Relaxed structures: HfTeSe4

Sheets with different numbers of (100) layers were taken from layered HfTeSe4, stacked as in the bulk. Indices refer to the conventional cell of the ordered crystal (P2/m). Each sheet stands free in vacuum, and its atoms and in-plane lattice relaxed.

HfTeSe4 (P2/m), relaxed in r2SCAN+D3(BJ):
{"group": "P2/m", "cell": {"a": 6.16, "b": 3.837, "c": 6.787, "beta": 90.67}, "sites": [["Hf", "1a", 0, 0, 0], ["Se", "2m", 0.2579, 0, 0.3201], ["Se", "2n", 0.2507, 0.5, 0.8434], ["Te", "1f", 0, 0.5, 0.5]]}

A sheet of HfTeSe4 (P2/m), 1 layer, relaxed in r2SCAN+D3(BJ):
6
Lattice="3.8387 0 0 0 6.7906 0 0 0 16.2469" pbc="T T F"
Se 0 4.632 6.53
Se 1.919 1.084 6.582
Hf 0 0 8.123
Te 1.919 3.395 8.123
Se 0 2.158 9.717
Se 1.919 5.707 9.665

A sheet of HfTeSe4 (P2/m), 1 layer, relaxed in rVV10:
6
Lattice="3.8955 0 0 0 6.8946 0 0 0 16.2469" pbc="T T F"
Se 0 4.717 6.494
Se 1.948 1.086 6.553
Hf 0 0 8.123
Te 1.948 3.447 8.123
Se 1.948 5.809 9.694
Se 0 2.178 9.753

A sheet of HfTeSe4 (P2/m), 2 layers, relaxed in r2SCAN+D3(BJ):
12
Lattice="3.8383 0 0 0 6.788 0 0 0 22.3499" pbc="T T F"
Se 1.919 1.064 6.547
Se 0 4.622 6.49
Te 1.919 3.367 8.074
Hf 0 6.769 8.098
Se 1.919 5.689 9.633
Se 0 2.146 9.674
Se 1.919 1.027 12.717
Se 0 4.569 12.676
Te 1.919 3.348 14.276
Hf 0 6.734 14.251
Se 1.919 5.651 15.803
Se 0 2.094 15.86

A sheet of HfTeSe4 (P2/m), 2 layers, relaxed in rVV10:
12
Lattice="3.9008 0 0 0 6.9008 0 0 0 22.3499" pbc="T T F"
Se 1.95 1.068 6.544
Se 0 4.718 6.481
Te 1.95 3.425 8.101
Hf 0 6.882 8.119
Se 0 2.17 9.735
Se 1.95 5.801 9.692
Se 0 4.657 12.614
Se 1.95 1.025 12.658
Te 1.95 3.402 14.249
Hf 0 6.845 14.231
Se 1.95 5.759 15.806
Se 0 2.109 15.869

A sheet of HfTeSe4 (P2/m), 3 layers, relaxed in r2SCAN+D3(BJ):
18
Lattice="3.8381 0 0 0 6.7876 0 0 0 28.4528" pbc="T T F"
Se 1.919 1.066 6.514
Se 0 4.622 6.458
Te 1.919 3.369 8.042
Hf 0 6.77 8.065
Se 0 2.147 9.642
Se 1.919 5.69 9.6
Se 0 4.56 12.638
Se 1.919 1.008 12.682
Te 1.919 3.321 14.226
Hf 0 6.715 14.226
Se 0 2.082 15.815
Se 1.919 5.634 15.771
Se 0 4.495 18.811
Se 1.919 0.952 18.853
Te 1.919 3.273 20.411
Hf 0 6.659 20.388
Se 1.919 5.577 21.939
Se 0 2.02 21.995

A sheet of HfTeSe4 (P2/m), 3 layers, relaxed in rVV10:
18
Lattice="3.9031 0 0 0 6.906 0 0 0 28.4528" pbc="T T F"
Se 0 4.715 6.492
Se 1.952 1.064 6.555
Te 1.952 3.421 8.113
Hf 0 6.881 8.127
Se 0 2.164 9.746
Se 1.952 5.801 9.7
Se 1.952 1.009 12.649
Se 0 4.657 12.602
Te 1.952 3.379 14.226
Hf 0 6.832 14.226
Se 1.952 5.749 15.804
Se 0 2.101 15.851
Se 0 4.594 18.707
Se 1.952 0.957 18.753
Te 1.952 3.337 20.339
Hf 0 6.783 20.325
Se 1.952 5.694 21.898
Se 0 2.043 21.961

A sheet of HfTeSe4 (P2/m), 4 layers, relaxed in r2SCAN+D3(BJ):
24
Lattice="3.8383 0 0 0 6.7873 0 0 0 34.5558" pbc="T T F"
Se 0 4.62 6.432
Se 1.919 1.064 6.489
Te 1.919 3.367 8.017
Hf 0 6.768 8.04
Se 0 2.145 9.616
Se 1.919 5.687 9.574
Se 0 4.555 12.609
Se 1.919 1.004 12.653
Te 1.919 3.316 14.198
Hf 0 6.71 14.198
Se 1.919 5.63 15.742
Se 0 2.077 15.787
Se 1.919 0.939 18.814
Se 0 4.492 18.769
Te 1.919 3.253 20.358
Hf 0 6.646 20.358
Se 0 2.014 21.946
Se 1.919 5.565 21.902
Se 0 4.424 24.94
Se 1.919 0.882 24.981
Te 1.919 3.202 26.539
Hf 0 6.588 26.516
Se 0 1.949 28.123
Se 1.919 5.506 28.067

A sheet of HfTeSe4 (P2/m), 4 layers, relaxed in rVV10:
24
Lattice="3.9058 0 0 0 6.9118 0 0 0 34.5558" pbc="T T F"
Se 0 4.714 6.537
Se 1.953 1.061 6.598
Te 1.953 3.42 8.157
Hf 0 6.882 8.168
Se 1.953 5.802 9.741
Se 0 2.161 9.786
Se 0 4.654 12.623
Se 1.953 1.005 12.669
Te 1.953 3.376 14.246
Hf 0 6.831 14.243
Se 1.953 5.749 15.819
Se 0 2.095 15.868
Se 1.953 0.94 18.737
Se 0 4.594 18.688
Te 1.953 3.314 20.31
Hf 0 6.77 20.312
Se 0 2.035 21.932
Se 1.953 5.684 21.887
Se 1.953 0.887 24.815
Se 0 4.529 24.769
Te 1.953 3.27 26.399
Hf 0 6.719 26.387
Se 0 1.976 28.019
Se 1.953 5.629 27.958
